Computed properties of GeSn2S3Se3 (Cm)

GeSn2S3Se3 was built from ZrSn2S3Se3 (Cm; itself made from SnS2 by substitution) by replacing Zr by Ge.

Method
The geometry is from r2SCAN+rVV10 (VASP, 500 eV cutoff) under symmetry constraints. Single-point runs followed with the hybrid HSE06 (VASP). Values from rev-vdW-DF2 (VASP) follow a separate relaxation.

Computing times, on virtual CPUs of a shared Intel Xeon server
Method | k-points | One run
r2SCAN+rVV10 (VASP) | 8×5×8 | 2.9 min on 16 CPUs
rev-vdW-DF2 (VASP) | 8×5×8 | 1.8 min on 8 CPUs
HSE06 (VASP) | 4×3×4 | 13 min on 16 CPUs
One run is the wall time to compute the 9-atom cell from scratch, at fixed geometry with those k-points, plus any analysis of its bands, orbitals and charges, which differs between methods.

The formation energy's elemental references include the S8 molecule.

Structure
The crystal is monoclinic, Cm (No. 8), with a = 19.074 Å, b = 3.668 Å, c = 6.063 Å, β = 90.3°. Its sites are S 2a (0.4504, 0, 0.233), 2a (0.7784, 0, 0.252), 2a (0.1045, 0, 0.242); Se 2a (0.8937, 0, 0.749), 2a (0.2216, 0, 0.745), 2a (0.5511, 0, 0.755); Ge 2a (0.0002, 0, 0.003); Sn 2a (0.3353, 0, 0.010), 2a (0.6647, 0, 0.011). Sn has 3 S at 2.57 to 2.61 and 3 Se at 2.66 to 2.69 Å; Ge has 3 S at 2.46 to 2.50 and 3 Se at 2.54 to 2.57 Å.

Properties
Property | Method and value
Band gap (eV) | r2SCAN+rVV10 gives 0.79, HSE06 gives 1.26, rev-vdW-DF2 gives 0.39
Formation energy (eV/atom) | r2SCAN+rVV10 gives −0.394, rev-vdW-DF2 gives −0.332
Volume per atom (Å³) | r2SCAN+rVV10 gives 23.57, rev-vdW-DF2 gives 23.51
Harmonic-mean electron mass (m_e) | r2SCAN+rVV10 gives 0.377, rev-vdW-DF2 gives 0.320

In r2SCAN+rVV10 the gap is indirect; the valence edge is mainly Se p and S p; the conduction edge is mainly Se p, S p, Ge s and Sn s.